Relaxed structures: SrMoO3

In SrMoO3, every Sr atom was replaced by Ca or Ba. Each began in the structure of SrMoO3, and the atoms and the lattice relaxed within its symmetry.

SrMoO3 (Pm-3m), unstable to distortion according to a learned potential, relaxed in PBE (CP2K):
{"group": "Pm-3m", "cell": {"a": 4.009}, "sites": [["Mo", "1a", 0, 0, 0], ["O", "3d", 0, 0, 0.5], ["Sr", "1b", 0.5, 0.5, 0.5]]}

CaMoO3 (Pm-3m), unstable to distortion according to a learned potential, relaxed in PBE (CP2K):
{"group": "Pm-3m", "cell": {"a": 3.965}, "sites": [["Ca", "1b", 0.5, 0.5, 0.5], ["Mo", "1a", 0, 0, 0], ["O", "3d", 0, 0, 0.5]]}

CaMoO3 (Pm-3m), held on the lattice of SrMoO3, relaxed in PBE (CP2K):
{"group": "Pm-3m", "cell": {"a": 4.009}, "sites": [["Ca", "1b", 0.5, 0.5, 0.5], ["Mo", "1a", 0, 0, 0], ["O", "3d", 0, 0, 0.5]]}
